Relaxed structures: BaCa2PbO

Biaxial strain was applied to BaCa2PbO in the (100) plane. Positive strain is tensile. The atoms and the rest of the lattice relaxed, so that the only stress is the imposed one.

BaCa2PbO (P4/mmm), -0.5% biaxial strain in the (100) plane, relaxed in PBE (VASP):
{"group": "Pmmm", "cell": {"a": 5.002, "b": 5.049, "c": 5.383}, "sites": [["Ba", "1f", 0.5, 0.5, 0], ["Ca", "1d", 0.5, 0, 0.5], ["Ca", "1g", 0, 0.5, 0.5], ["O", "1h", 0.5, 0.5, 0.5], ["Pb", "1a", 0, 0, 0]]}

BaCa2PbO (P4/mmm), +0.5% biaxial strain in the (100) plane, relaxed in PBE (VASP):
{"group": "Pmmm", "cell": {"a": 5.006, "b": 5.053, "c": 5.437}, "sites": [["Ba", "1f", 0.5, 0.5, 0], ["Ca", "1d", 0.5, 0, 0.5], ["Ca", "1g", 0, 0.5, 0.5], ["O", "1h", 0.5, 0.5, 0.5], ["Pb", "1a", 0, 0, 0]]}

BaCa2PbO (P4/mmm), +1% biaxial strain in the (100) plane, relaxed in PBE (VASP):
{"group": "Pmmm", "cell": {"a": 4.985, "b": 5.078, "c": 5.464}, "sites": [["Ba", "1f", 0.5, 0.5, 0], ["Ca", "1d", 0.5, 0, 0.5], ["Ca", "1g", 0, 0.5, 0.5], ["O", "1h", 0.5, 0.5, 0.5], ["Pb", "1a", 0, 0, 0]]}

BaCa2PbO (P4/mmm), +1% biaxial strain in the (100) plane, other dimensions held, relaxed in PBE (VASP):
{"group": "Pmmm", "cell": {"a": 5.028, "b": 5.078, "c": 5.464}, "sites": [["Ba", "1f", 0.5, 0.5, 0], ["Ca", "1d", 0.5, 0, 0.5], ["Ca", "1g", 0, 0.5, 0.5], ["O", "1h", 0.5, 0.5, 0.5], ["Pb", "1a", 0, 0, 0]]}
